Relaxed structures: NaYbSe2

In NaYbSe2, every Se atom was replaced by S or Te. Each began in the structure of NaYbSe2, and the atoms and the lattice relaxed within its symmetry.

NaYbSe2 (R-3m), relaxed in PBE (VASP):
{"group": "R-3m", "cell": {"a": 4.079, "c": 20.985}, "sites": [["Na", "3a", 0, 0, 0], ["Se", "6c", 0, 0, 0.242], ["Yb", "3b", 0, 0, 0.5]]}

NaYbSe2 (R-3m), relaxed in r2SCAN (VASP):
{"group": "R-3m", "cell": {"a": 4.053, "c": 20.688}, "sites": [["Na", "3a", 0, 0, 0], ["Se", "6c", 0, 0, 0.2426], ["Yb", "3b", 0, 0, 0.5]]}

NaYbS2 (R-3m), relaxed in PBE (VASP):
{"group": "R-3m", "cell": {"a": 3.914, "c": 20.0}, "sites": [["Na", "3a", 0, 0, 0], ["S", "6c", 0, 0, 0.2411], ["Yb", "3b", 0, 0, 0.5]]}

NaYbTe2 (R-3m), relaxed in PBE (VASP):
{"group": "R-3m", "cell": {"a": 4.369, "c": 22.687}, "sites": [["Na", "3a", 0, 0, 0], ["Te", "6c", 0, 0, 0.2428], ["Yb", "3b", 0, 0, 0.5]]}

NaYbTe2 (R-3m), relaxed in r2SCAN (VASP):
{"group": "R-3m", "cell": {"a": 4.354, "c": 22.442}, "sites": [["Na", "3a", 0, 0, 0], ["Te", "6c", 0, 0, 0.2432], ["Yb", "3b", 0, 0, 0.5]]}

NaYbS2 (R-3m), held on the lattice of NaYbSe2, relaxed in PBE (VASP):
{"group": "R-3m", "cell": {"a": 4.079, "c": 20.985}, "sites": [["Na", "3a", 0, 0, 0], ["S", "6c", 0, 0, 0.2365], ["Yb", "3b", 0, 0, 0.5]]}

NaYbS2 (R-3m), held on the lattice of NaYbSe2, relaxed in r2SCAN (VASP):
{"group": "R-3m", "cell": {"a": 4.054, "c": 20.691}, "sites": [["Na", "3a", 0, 0, 0], ["S", "6c", 0, 0, 0.2372], ["Yb", "3b", 0, 0, 0.5]]}
